Relaxed structures: Cu2CaSiTe4

In Cu2CaSiTe4, a fraction x of the Ca atoms was replaced by Cd. Every composition used one cell of 16 atoms with 2 of these sites, and the atoms and the lattice relaxed.

Cu2CaSiTe4 (Fmm2), relaxed in HSE06 (VASP):
{"group": "Fmm2", "cell": {"a": 9.287, "b": 9.287, "c": 11.061}, "sites": [["Ca", "4a", 0, 0, 0.9998], ["Cu", "8b", 0.25, 0.25, 0.2499], ["Si", "4a", 0, 0, 0.5001], ["Te", "8c", 0, 0.2137, 0.64], ["Te", "8d", 0.2134, 0, 0.3601]]}

Cu2CaSiTe4 (Fmm2), relaxed in PBEsol (GPAW):
{"group": "Fmm2", "cell": {"a": 9.164, "b": 9.166, "c": 10.939}, "sites": [["Ca", "4a", 0, 0, 0], ["Cu", "8b", 0.25, 0.25, 0.25], ["Si", "4a", 0, 0, 0.5], ["Te", "8c", 0, 0.2162, 0.6434], ["Te", "8d", 0.2161, 0, 0.3566]]}

Cu2CaSiTe4 (Fmm2), relaxed in r2SCAN (VASP):
{"group": "Fmm2", "cell": {"a": 9.25, "b": 9.257, "c": 11.044}, "sites": [["Ca", "4a", 0, 0, 0.0001], ["Cu", "8b", 0.25, 0.25, 0.2501], ["Si", "4a", 0, 0, 0.5], ["Te", "8c", 0, 0.2151, 0.6413], ["Te", "8d", 0.2151, 0, 0.3585]]}

Cu4CaCdSi2Te8 (Amm2), relaxed in PBEsol (GPAW):
{"group": "Amm2", "cell": {"a": 8.869, "b": 8.818, "c": 11.486}, "sites": [["Ca", "2b", 0.5, 0, 0.5069], ["Cd", "2a", 0, 0, 0.9958], ["Cu", "8f", 0.2468, 0.2442, 0.2501], ["Si", "2a", 0, 0, 0.5048], ["Si", "2b", 0.5, 0, 0.9949], ["Te", "4c", 0.2166, 0, 0.646], ["Te", "4c", 0.2693, 0, 0.1317], ["Te", "4d", 0, 0.2265, 0.3654], ["Te", "4e", 0.5, 0.2226, 0.8556]]}

Cu4CaCdSi2Te8 (Amm2), relaxed in r2SCAN (VASP):
{"group": "Amm2", "cell": {"a": 8.959, "b": 8.913, "c": 11.578}, "sites": [["Ca", "2b", 0.5, 0, 0.506], ["Cd", "2a", 0, 0, 0.9965], ["Cu", "8f", 0.2467, 0.2448, 0.25], ["Si", "2a", 0, 0, 0.5046], ["Si", "2b", 0.5, 0, 0.995], ["Te", "4c", 0.2159, 0, 0.6437], ["Te", "4c", 0.2718, 0, 0.1313], ["Te", "4d", 0, 0.2247, 0.3667], ["Te", "4e", 0.5, 0.221, 0.8574]]}

Cu2CdSiTe4 (Fmm2), relaxed in HSE06 (VASP):
{"group": "Fmm2", "cell": {"a": 8.711, "b": 8.715, "c": 11.904}, "sites": [["Cd", "4a", 0, 0, 0.0001], ["Cu", "8b", 0.25, 0.25, 0.2501], ["Si", "4a", 0, 0, 0.4999], ["Te", "8c", 0, 0.2278, 0.6326], ["Te", "8d", 0.2281, 0, 0.3672]]}

Cu2CdSiTe4 (Fmm2), relaxed in PBEsol (GPAW):
{"group": "Fmm2", "cell": {"a": 8.605, "b": 8.61, "c": 11.759}, "sites": [["Cd", "4a", 0, 0, 0.9999], ["Cu", "8b", 0.25, 0.25, 0.25], ["Si", "4a", 0, 0, 0.5001], ["Te", "8c", 0, 0.2316, 0.6356], ["Te", "8d", 0.2315, 0, 0.3644]]}

Cu2CdSiTe4 (Fmm2), relaxed in r2SCAN (VASP):
{"group": "Fmm2", "cell": {"a": 8.695, "b": 8.698, "c": 11.853}, "sites": [["Cd", "4a", 0, 0, 0.9999], ["Cu", "8b", 0.25, 0.25, 0.25], ["Si", "4a", 0, 0, 0.5], ["Te", "8c", 0, 0.2294, 0.6346], ["Te", "8d", 0.2293, 0, 0.3654]]}
